Relaxed structures: SnSi3

In SnSi3, every Sn atom was replaced by C, Ge or Pb. Each began in the structure of SnSi3, and the atoms and the lattice relaxed within its symmetry.

SnSi3 (C2/m), relaxed in PBE (CP2K):
{"group": "C2/m", "cell": {"a": 13.404, "b": 4.069, "c": 7.09, "beta": 99.78}, "sites": [["Si", "4i", 0.0909, 0, 0.0312], ["Si", "4i", 0.1556, 0.5, 0.1929], ["Si", "4i", 0.1657, 0, 0.7506], ["Sn", "4i", 0.1066, 0.5, 0.5359]]}

CSi3 (C2/m), relaxed in r2SCAN (VASP):
{"group": "C2/m", "cell": {"a": 11.409, "b": 3.42, "c": 6.143, "beta": 99.33}, "sites": [["C", "4i", 0.071, 0.5, 0.5258], ["Si", "4i", 0.1023, 0, 0.0326], ["Si", "4i", 0.1382, 0, 0.6685], ["Si", "4i", 0.154, 0.5, 0.2739]]}

CSi3 (C2/m), relaxed in PBEsol (Quantum ESPRESSO):
{"group": "C2/m", "cell": {"a": 11.338, "b": 3.361, "c": 6.199, "beta": 99.18}, "sites": [["C", "4i", 0.0699, 0.5, 0.5251], ["Si", "4i", 0.1034, 0, 0.0286], ["Si", "4i", 0.1376, 0, 0.665], ["Si", "4i", 0.1541, 0.5, 0.2777]]}

CSi3 (C2/m), relaxed in PBE (CP2K):
{"group": "C2/m", "cell": {"a": 11.42, "b": 3.413, "c": 6.192, "beta": 99.24}, "sites": [["C", "4i", 0.0702, 0.5, 0.5251], ["Si", "4i", 0.1027, 0, 0.0309], ["Si", "4i", 0.1381, 0, 0.6669], ["Si", "4i", 0.154, 0.5, 0.2751]]}

GeSi3 (C2/m), relaxed in r2SCAN (VASP):
{"group": "C2/m", "cell": {"a": 12.874, "b": 3.885, "c": 6.726, "beta": 100.02}, "sites": [["Ge", "4i", 0.0967, 0.5, 0.5322], ["Si", "4i", 0.0932, 0, 0.0312], ["Si", "4i", 0.1564, 0.5, 0.2133], ["Si", "4i", 0.1582, 0, 0.7249]]}

GeSi3 (C2/m), relaxed in PBE (CP2K):
{"group": "C2/m", "cell": {"a": 12.973, "b": 3.916, "c": 6.78, "beta": 100.03}, "sites": [["Ge", "4i", 0.0973, 0.5, 0.5324], ["Si", "4i", 0.093, 0, 0.031], ["Si", "4i", 0.1564, 0.5, 0.2117], ["Si", "4i", 0.1588, 0, 0.7266]]}

PbSi3 (C2/m), relaxed in r2SCAN (VASP):
{"group": "C2/m", "cell": {"a": 13.444, "b": 4.076, "c": 7.155, "beta": 99.5}, "sites": [["Pb", "4i", 0.1097, 0.5, 0.5353], ["Si", "4i", 0.0902, 0, 0.0311], ["Si", "4i", 0.1557, 0.5, 0.1868], ["Si", "4i", 0.1676, 0, 0.7578]]}

PbSi3 (C2/m), relaxed in PBEsol (Quantum ESPRESSO):
{"group": "C2/m", "cell": {"a": 13.414, "b": 4.059, "c": 7.139, "beta": 99.49}, "sites": [["Pb", "4i", 0.1098, 0.5, 0.5343], ["Si", "4i", 0.09, 0, 0.0315], ["Si", "4i", 0.1557, 0.5, 0.1859], ["Si", "4i", 0.1674, 0, 0.7586]]}

PbSi3 (C2/m), relaxed in PBE (CP2K):
{"group": "C2/m", "cell": {"a": 13.523, "b": 4.103, "c": 7.204, "beta": 99.57}, "sites": [["Pb", "4i", 0.1091, 0.5, 0.5357], ["Si", "4i", 0.0903, 0, 0.0311], ["Si", "4i", 0.1558, 0.5, 0.1862], ["Si", "4i", 0.1677, 0, 0.7585]]}

PbSi3 (C2/m), held on the lattice of SnSi3, relaxed in r2SCAN (VASP):
{"group": "C2/m", "cell": {"a": 13.311, "b": 4.036, "c": 7.032, "beta": 99.77}, "sites": [["Pb", "4i", 0.1097, 0.5, 0.5349], ["Si", "4i", 0.0899, 0, 0.0318], ["Si", "4i", 0.1556, 0.5, 0.1863], ["Si", "4i", 0.1674, 0, 0.7578]]}

PbSi3 (C2/m), held on the lattice of SnSi3, relaxed in PBEsol (Quantum ESPRESSO):
{"group": "C2/m", "cell": {"a": 13.27, "b": 4.028, "c": 7.008, "beta": 99.8}, "sites": [["Pb", "4i", 0.1099, 0.5, 0.5344], ["Si", "4i", 0.0897, 0, 0.0327], ["Si", "4i", 0.1556, 0.5, 0.1854], ["Si", "4i", 0.1672, 0, 0.7589]]}

PbSi3 (C2/m), held on the lattice of SnSi3, relaxed in PBE (CP2K):
{"group": "C2/m", "cell": {"a": 13.403, "b": 4.071, "c": 7.087, "beta": 99.8}, "sites": [["Pb", "4i", 0.1091, 0.5, 0.5355], ["Si", "4i", 0.09, 0, 0.0318], ["Si", "4i", 0.1556, 0.5, 0.1859], ["Si", "4i", 0.1676, 0, 0.7584]]}
